Relaxed structures: CdSe

Hydrostatic pressure was applied to CdSe. The atoms and the lattice relaxed at each pressure.

CdSe (P63mc), relaxed in PBEsol (VASP):
{"group": "P6_3mc", "cell": {"a": 4.308, "c": 7.031}, "sites": [["Cd", "2b", "1/3", "2/3", 0.0001], ["Se", "2b", "1/3", "2/3", 0.3758]]}

CdSe (P63mc), relaxed in revPBE (GPAW):
{"group": "P6_3mc", "cell": {"a": 4.418, "c": 7.212}, "sites": [["Cd", "2b", "1/3", "2/3", 0], ["Se", "2b", "1/3", "2/3", 0.3758]]}

CdSe (P63mc), at 1 GPa, relaxed in PBEsol (VASP):
{"group": "P6_3mc", "cell": {"a": 4.281, "c": 6.99}, "sites": [["Cd", "2b", "1/3", "2/3", 0.0002], ["Se", "2b", "1/3", "2/3", 0.3757]]}

CdSe (P63mc), at 1 GPa, relaxed in revPBE (GPAW):
{"group": "P6_3mc", "cell": {"a": 4.384, "c": 7.157}, "sites": [["Cd", "2b", "1/3", "2/3", 0.0001], ["Se", "2b", "1/3", "2/3", 0.3758]]}

CdSe (P63mc), at 1 GPa, relaxed in LDA (CP2K):
{"group": "P6_3mc", "cell": {"a": 4.242, "c": 6.952}, "sites": [["Cd", "2b", "1/3", "2/3", 0.0007], ["Se", "2b", "1/3", "2/3", 0.3752]]}

CdSe (P63mc), at 2 GPa, relaxed in PBEsol (VASP):
{"group": "P6_3mc", "cell": {"a": 4.256, "c": 6.953}, "sites": [["Cd", "2b", "1/3", "2/3", 0.0002], ["Se", "2b", "1/3", "2/3", 0.3756]]}

CdSe (P63mc), at 2 GPa, relaxed in revPBE (GPAW):
{"group": "P6_3mc", "cell": {"a": 4.354, "c": 7.109}, "sites": [["Cd", "2b", "1/3", "2/3", 0.0001], ["Se", "2b", "1/3", "2/3", 0.3757]]}

CdSe (P63mc), at 3 GPa, relaxed in PBEsol (VASP):
{"group": "P6_3mc", "cell": {"a": 4.233, "c": 6.919}, "sites": [["Cd", "2b", "1/3", "2/3", 0.0003], ["Se", "2b", "1/3", "2/3", 0.3755]]}

CdSe (P63mc), at 3 GPa, relaxed in revPBE (GPAW):
{"group": "P6_3mc", "cell": {"a": 4.326, "c": 7.066}, "sites": [["Cd", "2b", "1/3", "2/3", 0.0002], ["Se", "2b", "1/3", "2/3", 0.3756]]}

CdSe (P63mc), at 3 GPa, relaxed in LDA (CP2K):
{"group": "P6_3mc", "cell": {"a": 4.196, "c": 6.889}, "sites": [["Cd", "2b", "1/3", "2/3", 0.001], ["Se", "2b", "1/3", "2/3", 0.3749]]}
